Relaxed structures: NbWSe2Te2

In NbWSe2Te2, every W atom was replaced by Mo or Re. Each began in the structure of NbWSe2Te2, and the atoms and the lattice relaxed within its symmetry.

NbMoSe2Te2 (P3m1), relaxed in PBE+D3(BJ) (VASP):
{"group": "P3m1", "cell": {"a": 3.456, "c": 13.032}, "sites": [["Mo", "1b", "1/3", "2/3", 0.7558], ["Nb", "1a", 0, 0, 0.2587], ["Se", "1a", 0, 0, 0.8775], ["Se", "1b", "1/3", "2/3", 0.3842], ["Te", "1a", 0, 0, 0.6136], ["Te", "1b", "1/3", "2/3", 0.1102]]}
